Relaxed structures: TiPd

Biaxial strain was applied to TiPd in the (100) plane. Positive strain is tensile. The atoms and the rest of the lattice relaxed, so that the only stress is the imposed one.

TiPd (Pmma), relaxed in LDA (our DFT code):
{"group": "Pmma", "cell": {"a": 4.486, "b": 2.72, "c": 4.801}, "sites": [["Pd", "2f", 0.25, 0.5, 0.3135], ["Ti", "2e", 0.25, 0, 0.7998]]}

TiPd (Pmma), relaxed in HSE12 (our DFT code):
{"group": "Pmma", "cell": {"a": 4.562, "b": 2.756, "c": 4.871}, "sites": [["Pd", "2f", 0.25, 0.5, 0.3118], ["Ti", "2e", 0.25, 0, 0.7933]]}

TiPd (Pmma), -1.2% biaxial strain in the (100) plane, relaxed in r2SCAN (our DFT code):
{"group": "Pmma", "cell": {"a": 4.622, "b": 2.745, "c": 4.817}, "sites": [["Pd", "2f", 0.25, 0.5, 0.3115], ["Ti", "2e", 0.25, 0, 0.7974]]}

TiPd (Pmma), -1.2% biaxial strain in the (100) plane, relaxed in PBEsol (VASP):
{"group": "Pmma", "cell": {"a": 4.586, "b": 2.719, "c": 4.778}, "sites": [["Pd", "2f", 0.25, 0.5, 0.3127], ["Ti", "2e", 0.25, 0, 0.8003]]}

TiPd (Pmma), -1.2% biaxial strain in the (100) plane, relaxed in LDA (our DFT code):
{"group": "Pmma", "cell": {"a": 4.542, "b": 2.688, "c": 4.743}, "sites": [["Pd", "2f", 0.25, 0.5, 0.313], ["Ti", "2e", 0.25, 0, 0.8012]]}

TiPd (Pmma), -1.2% biaxial strain in the (100) plane, relaxed in BEEF-vdW (VASP):
{"group": "Pmma", "cell": {"a": 4.662, "b": 2.78, "c": 4.85}, "sites": [["Pd", "2f", 0.25, 0.5, 0.3095], ["Ti", "2e", 0.25, 0, 0.7986]]}

TiPd (Pmma), -1.2% biaxial strain in the (100) plane, relaxed in HSE06 (our DFT code):
{"group": "Pmma", "cell": {"a": 4.625, "b": 2.729, "c": 4.815}, "sites": [["Pd", "2f", 0.25, 0.5, 0.3112], ["Ti", "2e", 0.25, 0, 0.7955]]}

TiPd (Pmma), -1.2% biaxial strain in the (100) plane, relaxed in HSE12 (our DFT code):
{"group": "Pmma", "cell": {"a": 4.626, "b": 2.723, "c": 4.813}, "sites": [["Pd", "2f", 0.25, 0.5, 0.311], ["Ti", "2e", 0.25, 0, 0.7948]]}

TiPd (Pmma), +1.2% biaxial strain in the (100) plane, relaxed in r2SCAN (our DFT code):
{"group": "Pmma", "cell": {"a": 4.507, "b": 2.811, "c": 4.934}, "sites": [["Pd", "2f", 0.25, 0.5, 0.3134], ["Ti", "2e", 0.25, 0, 0.7948]]}

TiPd (Pmma), +1.2% biaxial strain in the (100) plane, relaxed in PBEsol (VASP):
{"group": "Pmma", "cell": {"a": 4.476, "b": 2.785, "c": 4.894}, "sites": [["Pd", "2f", 0.25, 0.5, 0.3141], ["Ti", "2e", 0.25, 0, 0.7977]]}

TiPd (Pmma), +1.2% biaxial strain in the (100) plane, relaxed in LDA (our DFT code):
{"group": "Pmma", "cell": {"a": 4.434, "b": 2.753, "c": 4.859}, "sites": [["Pd", "2f", 0.25, 0.5, 0.3144], ["Ti", "2e", 0.25, 0, 0.7988]]}

TiPd (Pmma), +1.2% biaxial strain in the (100) plane, relaxed in BEEF-vdW (VASP):
{"group": "Pmma", "cell": {"a": 4.557, "b": 2.848, "c": 4.967}, "sites": [["Pd", "2f", 0.25, 0.5, 0.3113], ["Ti", "2e", 0.25, 0, 0.7971]]}

TiPd (Pmma), +1.2% biaxial strain in the (100) plane, relaxed in HSE06 (our DFT code):
{"group": "Pmma", "cell": {"a": 4.513, "b": 2.795, "c": 4.932}, "sites": [["Pd", "2f", 0.25, 0.5, 0.3134], ["Ti", "2e", 0.25, 0, 0.7931]]}

TiPd (Pmma), +1.2% biaxial strain in the (100) plane, relaxed in HSE12 (our DFT code):
{"group": "Pmma", "cell": {"a": 4.507, "b": 2.789, "c": 4.929}, "sites": [["Pd", "2f", 0.25, 0.5, 0.3134], ["Ti", "2e", 0.25, 0, 0.7925]]}

TiPd (Pmma), +2.4% biaxial strain in the (100) plane, relaxed in r2SCAN (our DFT code):
{"group": "Pmma", "cell": {"a": 4.457, "b": 2.845, "c": 4.992}, "sites": [["Pd", "2f", 0.25, 0.5, 0.3147], ["Ti", "2e", 0.25, 0, 0.7938]]}

TiPd (Pmma), +2.4% biaxial strain in the (100) plane, relaxed in PBEsol (VASP):
{"group": "Pmma", "cell": {"a": 4.427, "b": 2.818, "c": 4.952}, "sites": [["Pd", "2f", 0.25, 0.5, 0.3153], ["Ti", "2e", 0.25, 0, 0.797]]}

TiPd (Pmma), +2.4% biaxial strain in the (100) plane, relaxed in LDA (our DFT code):
{"group": "Pmma", "cell": {"a": 4.384, "b": 2.786, "c": 4.916}, "sites": [["Pd", "2f", 0.25, 0.5, 0.3156], ["Ti", "2e", 0.25, 0, 0.7982]]}

TiPd (Pmma), +2.4% biaxial strain in the (100) plane, relaxed in BEEF-vdW (VASP):
{"group": "Pmma", "cell": {"a": 4.507, "b": 2.881, "c": 5.026}, "sites": [["Pd", "2f", 0.25, 0.5, 0.3124], ["Ti", "2e", 0.25, 0, 0.7968]]}

TiPd (Pmma), +2.4% biaxial strain in the (100) plane, relaxed in HSE06 (our DFT code):
{"group": "Pmma", "cell": {"a": 4.462, "b": 2.828, "c": 4.991}, "sites": [["Pd", "2f", 0.25, 0.5, 0.315], ["Ti", "2e", 0.25, 0, 0.7922]]}

TiPd (Pmma), +2.4% biaxial strain in the (100) plane, relaxed in HSE12 (our DFT code):
{"group": "Pmma", "cell": {"a": 4.453, "b": 2.822, "c": 4.988}, "sites": [["Pd", "2f", 0.25, 0.5, 0.3153], ["Ti", "2e", 0.25, 0, 0.7918]]}

TiPd (Pmma), +2.4% biaxial strain in the (100) plane, other dimensions held, relaxed in r2SCAN (our DFT code):
{"group": "Pmma", "cell": {"a": 4.56, "b": 2.845, "c": 4.992}, "sites": [["Pd", "2f", 0.25, 0.5, 0.3135], ["Ti", "2e", 0.25, 0, 0.792]]}

TiPd (Pmma), +2.4% biaxial strain in the (100) plane, other dimensions held, relaxed in PBEsol (VASP):
{"group": "Pmma", "cell": {"a": 4.528, "b": 2.818, "c": 4.952}, "sites": [["Pd", "2f", 0.25, 0.5, 0.3142], ["Ti", "2e", 0.25, 0, 0.795]]}

TiPd (Pmma), +2.4% biaxial strain in the (100) plane, other dimensions held, relaxed in LDA (our DFT code):
{"group": "Pmma", "cell": {"a": 4.486, "b": 2.786, "c": 4.916}, "sites": [["Pd", "2f", 0.25, 0.5, 0.3144], ["Ti", "2e", 0.25, 0, 0.7958]]}

TiPd (Pmma), +2.4% biaxial strain in the (100) plane, other dimensions held, relaxed in BEEF-vdW (VASP):
{"group": "Pmma", "cell": {"a": 4.607, "b": 2.881, "c": 5.026}, "sites": [["Pd", "2f", 0.25, 0.5, 0.311], ["Ti", "2e", 0.25, 0, 0.7947]]}

TiPd (Pmma), +2.4% biaxial strain in the (100) plane, other dimensions held, relaxed in HSE06 (our DFT code):
{"group": "Pmma", "cell": {"a": 4.564, "b": 2.828, "c": 4.991}, "sites": [["Pd", "2f", 0.25, 0.5, 0.3135], ["Ti", "2e", 0.25, 0, 0.7904]]}

TiPd (Pmma), +2.4% biaxial strain in the (100) plane, other dimensions held, relaxed in HSE12 (our DFT code):
{"group": "Pmma", "cell": {"a": 4.561, "b": 2.822, "c": 4.988}, "sites": [["Pd", "2f", 0.25, 0.5, 0.3133], ["Ti", "2e", 0.25, 0, 0.7897]]}
